Relaxed structures: MgIrZn2

In MgIrZn2, every Mg atom was replaced by Al, Ag or Cd. Each began in the structure of MgIrZn2, and the atoms and the lattice relaxed within its symmetry.

MgIrZn2 (I-4m2), relaxed in r2SCAN+SOC (our DFT code):
{"group": "I-4m2", "cell": {"a": 3.766, "c": 8.136}, "sites": [["Ir", "2d", 0, 0.5, 0.75], ["Mg", "2a", 0, 0, 0], ["Zn", "2b", 0, 0, 0.5], ["Zn", "2c", 0, 0.5, 0.25]]}

MgIrZn2 (I-4m2), relaxed in r2SCAN-L (VASP):
{"group": "I-4m2", "cell": {"a": 3.791, "c": 8.128}, "sites": [["Ir", "2d", 0, 0.5, 0.75], ["Mg", "2a", 0, 0, 0], ["Zn", "2b", 0, 0, 0.5], ["Zn", "2c", 0, 0.5, 0.25]]}

MgIrZn2 (I-4m2), relaxed in LDA (SIESTA):
{"group": "I-4m2", "cell": {"a": 3.712, "c": 7.988}, "sites": [["Ir", "2d", 0, 0.5, 0.75], ["Mg", "2a", 0, 0, 0], ["Zn", "2b", 0, 0, 0.5], ["Zn", "2c", 0, 0.5, 0.25]]}

AlIrZn2 (I-4m2), relaxed in PBEsol (our DFT code):
{"group": "I-4m2", "cell": {"a": 3.758, "c": 7.71}, "sites": [["Al", "2a", 0, 0, 0], ["Ir", "2d", 0, 0.5, 0.75], ["Zn", "2b", 0, 0, 0.5], ["Zn", "2c", 0, 0.5, 0.25]]}

AlIrZn2 (I-4m2), relaxed in r2SCAN+SOC (our DFT code):
{"group": "I-4m2", "cell": {"a": 3.774, "c": 7.714}, "sites": [["Al", "2a", 0, 0, 0], ["Ir", "2d", 0, 0.5, 0.75], ["Zn", "2b", 0, 0, 0.5], ["Zn", "2c", 0, 0.5, 0.25]]}

AlIrZn2 (I-4m2), relaxed in r2SCAN-L (VASP):
{"group": "I-4m2", "cell": {"a": 3.788, "c": 7.769}, "sites": [["Al", "2a", 0, 0, 0], ["Ir", "2d", 0, 0.5, 0.75], ["Zn", "2b", 0, 0, 0.5], ["Zn", "2c", 0, 0.5, 0.25]]}

AlIrZn2 (I-4m2), relaxed in LDA (SIESTA):
{"group": "I-4m2", "cell": {"a": 3.724, "c": 7.613}, "sites": [["Al", "2a", 0, 0, 0], ["Ir", "2d", 0, 0.5, 0.75], ["Zn", "2b", 0, 0, 0.5], ["Zn", "2c", 0, 0.5, 0.25]]}

AgIrZn2 (I-4m2), relaxed in PBEsol (our DFT code):
{"group": "I-4m2", "cell": {"a": 3.743, "c": 8.189}, "sites": [["Ag", "2a", 0, 0, 0], ["Ir", "2d", 0, 0.5, 0.75], ["Zn", "2b", 0, 0, 0.5], ["Zn", "2c", 0, 0.5, 0.25]]}

AgIrZn2 (I-4m2), relaxed in r2SCAN+SOC (our DFT code):
{"group": "I-4m2", "cell": {"a": 3.76, "c": 8.256}, "sites": [["Ag", "2a", 0, 0, 0], ["Ir", "2d", 0, 0.5, 0.75], ["Zn", "2b", 0, 0, 0.5], ["Zn", "2c", 0, 0.5, 0.25]]}

AgIrZn2 (I-4m2), relaxed in r2SCAN-L (VASP):
{"group": "I-4m2", "cell": {"a": 3.792, "c": 8.317}, "sites": [["Ag", "2a", 0, 0, 0], ["Ir", "2d", 0, 0.5, 0.75], ["Zn", "2b", 0, 0, 0.5], ["Zn", "2c", 0, 0.5, 0.25]]}

AgIrZn2 (I-4m2), relaxed in LDA (SIESTA):
{"group": "I-4m2", "cell": {"a": 3.714, "c": 8.054}, "sites": [["Ag", "2a", 0, 0, 0], ["Ir", "2d", 0, 0.5, 0.75], ["Zn", "2b", 0, 0, 0.5], ["Zn", "2c", 0, 0.5, 0.25]]}

CdIrZn2 (I-4m2), relaxed in PBEsol (our DFT code):
{"group": "I-4m2", "cell": {"a": 3.759, "c": 8.412}, "sites": [["Cd", "2a", 0, 0, 0], ["Ir", "2d", 0, 0.5, 0.75], ["Zn", "2b", 0, 0, 0.5], ["Zn", "2c", 0, 0.5, 0.25]]}

CdIrZn2 (I-4m2), relaxed in r2SCAN+SOC (our DFT code):
{"group": "I-4m2", "cell": {"a": 3.78, "c": 8.458}, "sites": [["Cd", "2a", 0, 0, 0], ["Ir", "2d", 0, 0.5, 0.75], ["Zn", "2b", 0, 0, 0.5], ["Zn", "2c", 0, 0.5, 0.25]]}

CdIrZn2 (I-4m2), relaxed in r2SCAN-L (VASP):
{"group": "I-4m2", "cell": {"a": 3.811, "c": 8.537}, "sites": [["Cd", "2a", 0, 0, 0], ["Ir", "2d", 0, 0.5, 0.75], ["Zn", "2b", 0, 0, 0.5], ["Zn", "2c", 0, 0.5, 0.25]]}

CdIrZn2 (I-4m2), relaxed in LDA (SIESTA):
{"group": "I-4m2", "cell": {"a": 3.72, "c": 8.284}, "sites": [["Cd", "2a", 0, 0, 0], ["Ir", "2d", 0, 0.5, 0.75], ["Zn", "2b", 0, 0, 0.5], ["Zn", "2c", 0, 0.5, 0.25]]}

AgIrZn2 (I-4m2), held on the lattice of MgIrZn2, relaxed in r2SCAN (our DFT code):
{"group": "I-4m2", "cell": {"a": 3.767, "c": 8.127}, "sites": [["Ag", "2a", 0, 0, 0], ["Ir", "2d", 0, 0.5, 0.75], ["Zn", "2b", 0, 0, 0.5], ["Zn", "2c", 0, 0.5, 0.25]]}

AgIrZn2 (I-4m2), held on the lattice of MgIrZn2, relaxed in PBEsol (our DFT code):
{"group": "I-4m2", "cell": {"a": 3.752, "c": 8.111}, "sites": [["Ag", "2a", 0, 0, 0], ["Ir", "2d", 0, 0.5, 0.75], ["Zn", "2b", 0, 0, 0.5], ["Zn", "2c", 0, 0.5, 0.25]]}

AgIrZn2 (I-4m2), held on the lattice of MgIrZn2, relaxed in r2SCAN+SOC (our DFT code):
{"group": "I-4m2", "cell": {"a": 3.766, "c": 8.136}, "sites": [["Ag", "2a", 0, 0, 0], ["Ir", "2d", 0, 0.5, 0.75], ["Zn", "2b", 0, 0, 0.5], ["Zn", "2c", 0, 0.5, 0.25]]}

AgIrZn2 (I-4m2), held on the lattice of MgIrZn2, relaxed in r2SCAN-L (VASP):
{"group": "I-4m2", "cell": {"a": 3.791, "c": 8.128}, "sites": [["Ag", "2a", 0, 0, 0], ["Ir", "2d", 0, 0.5, 0.75], ["Zn", "2b", 0, 0, 0.5], ["Zn", "2c", 0, 0.5, 0.25]]}

AgIrZn2 (I-4m2), held on the lattice of MgIrZn2, relaxed in LDA (SIESTA):
{"group": "I-4m2", "cell": {"a": 3.712, "c": 7.988}, "sites": [["Ag", "2a", 0, 0, 0], ["Ir", "2d", 0, 0.5, 0.75], ["Zn", "2b", 0, 0, 0.5], ["Zn", "2c", 0, 0.5, 0.25]]}
